Relaxed structures: AuGaSe2

In AuGaSe2, every Ga atom was replaced by Sc or In. Each began in the structure of AuGaSe2, and the atoms and the lattice relaxed within its symmetry.

AuGaSe2 (P3m1), unstable to distortion according to a learned potential, relaxed in PBEsol (GPAW):
{"group": "P3m1", "cell": {"a": 4.194, "c": 6.654}, "sites": [["Au", "1c", "2/3", "1/3", 0.9709], ["Ga", "1a", 0, 0, 0.5182], ["Se", "1a", 0, 0, 0.8815], ["Se", "1c", "2/3", "1/3", 0.3794]]}

AuInSe2 (P3m1), unstable to distortion according to a learned potential, relaxed in PBEsol (GPAW):
{"group": "P3m1", "cell": {"a": 4.304, "c": 6.876}, "sites": [["Au", "1c", "2/3", "1/3", 0.9527], ["In", "1a", 0, 0, 0.5256], ["Se", "1a", 0, 0, 0.9024], ["Se", "1c", "2/3", "1/3", 0.3693]]}

AuScSe2 (P3m1), held on the lattice of AuGaSe2, relaxed in PBEsol (GPAW):
{"group": "P3m1", "cell": {"a": 4.194, "c": 6.653}, "sites": [["Au", "1c", "2/3", "1/3", 0.8158], ["Sc", "1a", 0, 0, 0.5682], ["Se", "1a", 0, 0, 0.9535], ["Se", "1c", "2/3", "1/3", 0.4125]]}
